Relaxed structures: Sc3VRu4

In Sc3VRu4, one Sc atom in 12 (14-fold site) was replaced by Nb, Hf or Ta. All runs used one cell of 32 atoms, in which the atoms and the lattice relaxed.

Sc3VRu4 (P4/mmm), relaxed in HSE06:
{"group": "P4/mmm", "cell": {"a": 3.11, "c": 12.711}, "sites": [["Ru", "2h", 0.5, 0.5, 0.1285], ["Ru", "2h", 0.5, 0.5, 0.3902], ["Sc", "1a", 0, 0, 0], ["Sc", "2g", 0, 0, 0.2516], ["V", "1b", 0, 0, 0.5]]}

Sc3VRu4 (P4/mmm), relaxed in HSE12s:
{"group": "P4/mmm", "cell": {"a": 3.105, "c": 12.701}, "sites": [["Ru", "2h", 0.5, 0.5, 0.1285], ["Ru", "2h", 0.5, 0.5, 0.3906], ["Sc", "1a", 0, 0, 0], ["Sc", "2g", 0, 0, 0.2518], ["V", "1b", 0, 0, 0.5]]}

Nb substituting for Sc (14-fold site) in Sc3VRu4 (P4/mmm), 1 in 12, relaxed in r2SCAN:
{"group": "I4mm", "cell": {"a": 6.248, "c": 25.385}, "sites": [["Nb", "2a", 0, 0, 0.1235], ["Ru", "8c", 0.2458, 0.2458, 0.1932], ["Ru", "8c", 0.2465, 0.2465, 0.0662], ["Ru", "8c", 0.2492, 0.2492, 0.8045], ["Ru", "8c", 0.2496, 0.2496, 0.4359], ["Sc", "2a", 0, 0, 0.3743], ["Sc", "2a", 0, 0, 0.4998], ["Sc", "2a", 0, 0, 0.6268], ["Sc", "2a", 0, 0, 0.8746], ["Sc", "2a", 0, 0, 0.9987], ["Sc", "4b", 0, 0.5, 0.0001], ["Sc", "4b", 0, 0.5, 0.1264], ["Sc", "4b", 0, 0.5, 0.3746], ["V", "2a", 0, 0, 0.2494], ["V", "2a", 0, 0, 0.7508], ["V", "4b", 0, 0.5, 0.2502]]}

Nb substituting for Sc (14-fold site) in Sc3VRu4 (P4/mmm), 1 in 12, relaxed in PBEsol:
{"group": "I4mm", "cell": {"a": 6.201, "c": 25.183}, "sites": [["Nb", "2a", 0, 0, 0.1237], ["Ru", "8c", 0.246, 0.246, 0.193], ["Ru", "8c", 0.2468, 0.2468, 0.0661], ["Ru", "8c", 0.2493, 0.2493, 0.8049], ["Ru", "8c", 0.2496, 0.2496, 0.4359], ["Sc", "2a", 0, 0, 0.3742], ["Sc", "2a", 0, 0, 0.4998], ["Sc", "2a", 0, 0, 0.6269], ["Sc", "2a", 0, 0, 0.8746], ["Sc", "2a", 0, 0, 0.9987], ["Sc", "4b", 0, 0.5, 0.0001], ["Sc", "4b", 0, 0.5, 0.1264], ["Sc", "4b", 0, 0.5, 0.3745], ["V", "2a", 0, 0, 0.2494], ["V", "2a", 0, 0, 0.7508], ["V", "4b", 0, 0.5, 0.2502]]}

Nb substituting for Sc (14-fold site) in Sc3VRu4 (P4/mmm), 1 in 12, relaxed in HSE06:
{"group": "I4mm", "cell": {"a": 6.226, "c": 25.338}, "sites": [["Nb", "2a", 0, 0, 0.1234], ["Ru", "8c", 0.2455, 0.2455, 0.1935], ["Ru", "8c", 0.2459, 0.2459, 0.0664], ["Ru", "8c", 0.2491, 0.2491, 0.804], ["Ru", "8c", 0.2496, 0.2496, 0.436], ["Sc", "2a", 0, 0, 0.3744], ["Sc", "2a", 0, 0, 0.5], ["Sc", "2a", 0, 0, 0.6266], ["Sc", "2a", 0, 0, 0.8745], ["Sc", "2a", 0, 0, 0.9987], ["Sc", "4b", 0, 0.5, 0.0002], ["Sc", "4b", 0, 0.5, 0.1264], ["Sc", "4b", 0, 0.5, 0.3746], ["V", "2a", 0, 0, 0.2495], ["V", "2a", 0, 0, 0.7505], ["V", "4b", 0, 0.5, 0.2501]]}

Nb substituting for Sc (14-fold site) in Sc3VRu4 (P4/mmm), 1 in 12, relaxed in HSE12s:
{"group": "I4mm", "cell": {"a": 6.217, "c": 25.313}, "sites": [["Nb", "2a", 0, 0, 0.1235], ["Ru", "8c", 0.2453, 0.2453, 0.1937], ["Ru", "8c", 0.2458, 0.2458, 0.0665], ["Ru", "8c", 0.2492, 0.2492, 0.8038], ["Ru", "8c", 0.2496, 0.2496, 0.4359], ["Sc", "2a", 0, 0, 0.3743], ["Sc", "2a", 0, 0, 0.5001], ["Sc", "2a", 0, 0, 0.6266], ["Sc", "2a", 0, 0, 0.8743], ["Sc", "2a", 0, 0, 0.9988], ["Sc", "4b", 0, 0.5, 0.0003], ["Sc", "4b", 0, 0.5, 0.1265], ["Sc", "4b", 0, 0.5, 0.3745], ["V", "2a", 0, 0, 0.2496], ["V", "2a", 0, 0, 0.7503], ["V", "4b", 0, 0.5, 0.2501]]}

Hf substituting for Sc (14-fold site) in Sc3VRu4 (P4/mmm), 1 in 12, relaxed in r2SCAN:
{"group": "I4mm", "cell": {"a": 6.253, "c": 25.45}, "sites": [["Hf", "2a", 0, 0, 0.1252], ["Ru", "8c", 0.2488, 0.2488, 0.1942], ["Ru", "8c", 0.2494, 0.2494, 0.0647], ["Ru", "8c", 0.2497, 0.2497, 0.8051], ["Ru", "8c", 0.2498, 0.2498, 0.4357], ["Sc", "2a", 0, 0, 0.3745], ["Sc", "2a", 0, 0, 0.4997], ["Sc", "2a", 0, 0, 0.626], ["Sc", "2a", 0, 0, 0.8745], ["Sc", "2a", 0, 0, 0.9993], ["Sc", "4b", 0, 0.5, 0.1258], ["Sc", "4b", 0, 0.5, 0.3745], ["Sc", "4b", 0, 0.5, 0.5], ["V", "2a", 0, 0, 0.2503], ["V", "2a", 0, 0, 0.7505], ["V", "4b", 0, 0.5, 0.2503]]}

Hf substituting for Sc (14-fold site) in Sc3VRu4 (P4/mmm), 1 in 12, relaxed in PBEsol:
{"group": "I4mm", "cell": {"a": 6.206, "c": 25.246}, "sites": [["Hf", "2a", 0, 0, 0.1253], ["Ru", "8c", 0.2491, 0.2491, 0.194], ["Ru", "8c", 0.2496, 0.2496, 0.0647], ["Ru", "8c", 0.2498, 0.2498, 0.8054], ["Ru", "8c", 0.2499, 0.2499, 0.4356], ["Sc", "2a", 0, 0, 0.3744], ["Sc", "2a", 0, 0, 0.4996], ["Sc", "2a", 0, 0, 0.626], ["Sc", "2a", 0, 0, 0.8745], ["Sc", "2a", 0, 0, 0.9993], ["Sc", "4b", 0, 0.5, 0.1259], ["Sc", "4b", 0, 0.5, 0.3745], ["Sc", "4b", 0, 0.5, 0.4999], ["V", "2a", 0, 0, 0.2504], ["V", "2a", 0, 0, 0.7505], ["V", "4b", 0, 0.5, 0.2503]]}

Hf substituting for Sc (14-fold site) in Sc3VRu4 (P4/mmm), 1 in 12, relaxed in HSE06:
{"group": "I4mm", "cell": {"a": 6.232, "c": 25.416}, "sites": [["Hf", "2a", 0, 0, 0.1252], ["Ru", "8c", 0.2488, 0.2488, 0.1946], ["Ru", "8c", 0.2494, 0.2494, 0.0647], ["Ru", "8c", 0.2497, 0.2497, 0.8046], ["Ru", "8c", 0.2499, 0.2499, 0.4357], ["Sc", "2a", 0, 0, 0.3745], ["Sc", "2a", 0, 0, 0.4997], ["Sc", "2a", 0, 0, 0.626], ["Sc", "2a", 0, 0, 0.8745], ["Sc", "2a", 0, 0, 0.9993], ["Sc", "4b", 0, 0.5, 0.1258], ["Sc", "4b", 0, 0.5, 0.3746], ["Sc", "4b", 0, 0.5, 0.5], ["V", "2a", 0, 0, 0.2505], ["V", "2a", 0, 0, 0.7504], ["V", "4b", 0, 0.5, 0.2502]]}

Hf substituting for Sc (14-fold site) in Sc3VRu4 (P4/mmm), 1 in 12, relaxed in HSE12s:
{"group": "I4mm", "cell": {"a": 6.223, "c": 25.394}, "sites": [["Hf", "2a", 0, 0, 0.1253], ["Ru", "8c", 0.2487, 0.2487, 0.1948], ["Ru", "8c", 0.2493, 0.2493, 0.0648], ["Ru", "8c", 0.2498, 0.2498, 0.8044], ["Ru", "8c", 0.2499, 0.2499, 0.4357], ["Sc", "2a", 0, 0, 0.3744], ["Sc", "2a", 0, 0, 0.4998], ["Sc", "2a", 0, 0, 0.6261], ["Sc", "2a", 0, 0, 0.8743], ["Sc", "2a", 0, 0, 0.9993], ["Sc", "4b", 0, 0.5, 0], ["Sc", "4b", 0, 0.5, 0.1259], ["Sc", "4b", 0, 0.5, 0.3744], ["V", "2a", 0, 0, 0.2505], ["V", "2a", 0, 0, 0.7504], ["V", "4b", 0, 0.5, 0.2502]]}

Ta substituting for Sc (14-fold site) in Sc3VRu4 (P4/mmm), 1 in 12, relaxed in r2SCAN:
{"group": "I4mm", "cell": {"a": 6.248, "c": 25.378}, "sites": [["Ru", "8c", 0.2454, 0.2454, 0.1931], ["Ru", "8c", 0.2464, 0.2464, 0.0663], ["Ru", "8c", 0.249, 0.249, 0.8045], ["Ru", "8c", 0.2496, 0.2496, 0.4359], ["Sc", "2a", 0, 0, 0.3742], ["Sc", "2a", 0, 0, 0.4997], ["Sc", "2a", 0, 0, 0.6267], ["Sc", "2a", 0, 0, 0.8748], ["Sc", "2a", 0, 0, 0.9991], ["Sc", "4b", 0, 0.5, 0.0001], ["Sc", "4b", 0, 0.5, 0.1263], ["Sc", "4b", 0, 0.5, 0.3747], ["Ta", "2a", 0, 0, 0.124], ["V", "2a", 0, 0, 0.2492], ["V", "2a", 0, 0, 0.7509], ["V", "4b", 0, 0.5, 0.2502]]}

Ta substituting for Sc (14-fold site) in Sc3VRu4 (P4/mmm), 1 in 12, relaxed in PBEsol:
{"group": "I4mm", "cell": {"a": 6.201, "c": 25.179}, "sites": [["Ru", "8c", 0.2458, 0.2458, 0.1929], ["Ru", "8c", 0.2469, 0.2469, 0.0661], ["Ru", "8c", 0.2491, 0.2491, 0.8049], ["Ru", "8c", 0.2496, 0.2496, 0.4358], ["Sc", "2a", 0, 0, 0.3741], ["Sc", "2a", 0, 0, 0.4997], ["Sc", "2a", 0, 0, 0.6268], ["Sc", "2a", 0, 0, 0.8747], ["Sc", "2a", 0, 0, 0.9991], ["Sc", "4b", 0, 0.5, 0.0001], ["Sc", "4b", 0, 0.5, 0.1263], ["Sc", "4b", 0, 0.5, 0.3746], ["Ta", "2a", 0, 0, 0.1242], ["V", "2a", 0, 0, 0.2493], ["V", "2a", 0, 0, 0.7509], ["V", "4b", 0, 0.5, 0.2502]]}

Ta substituting for Sc (14-fold site) in Sc3VRu4 (P4/mmm), 1 in 12, relaxed in HSE06:
{"group": "I4mm", "cell": {"a": 6.227, "c": 25.339}, "sites": [["Ru", "8c", 0.2452, 0.2452, 0.1934], ["Ru", "8c", 0.2462, 0.2462, 0.0663], ["Ru", "8c", 0.249, 0.249, 0.804], ["Ru", "8c", 0.2496, 0.2496, 0.4359], ["Sc", "2a", 0, 0, 0.3744], ["Sc", "2a", 0, 0, 0.4999], ["Sc", "2a", 0, 0, 0.6266], ["Sc", "2a", 0, 0, 0.8747], ["Sc", "2a", 0, 0, 0.9991], ["Sc", "4b", 0, 0.5, 0.0002], ["Sc", "4b", 0, 0.5, 0.1262], ["Sc", "4b", 0, 0.5, 0.3747], ["Ta", "2a", 0, 0, 0.1239], ["V", "2a", 0, 0, 0.2494], ["V", "2a", 0, 0, 0.7506], ["V", "4b", 0, 0.5, 0.2501]]}

Ta substituting for Sc (14-fold site) in Sc3VRu4 (P4/mmm), 1 in 12, relaxed in HSE12s:
{"group": "I4mm", "cell": {"a": 6.218, "c": 25.313}, "sites": [["Ru", "8c", 0.2451, 0.2451, 0.1937], ["Ru", "8c", 0.2461, 0.2461, 0.0664], ["Ru", "8c", 0.2491, 0.2491, 0.8037], ["Ru", "8c", 0.2497, 0.2497, 0.4359], ["Sc", "2a", 0, 0, 0.3743], ["Sc", "2a", 0, 0, 0.5], ["Sc", "2a", 0, 0, 0.6266], ["Sc", "2a", 0, 0, 0.8745], ["Sc", "2a", 0, 0, 0.9992], ["Sc", "4b", 0, 0.5, 0.0003], ["Sc", "4b", 0, 0.5, 0.1263], ["Sc", "4b", 0, 0.5, 0.3745], ["Ta", "2a", 0, 0, 0.1241], ["V", "2a", 0, 0, 0.2496], ["V", "2a", 0, 0, 0.7504], ["V", "4b", 0, 0.5, 0.2501]]}
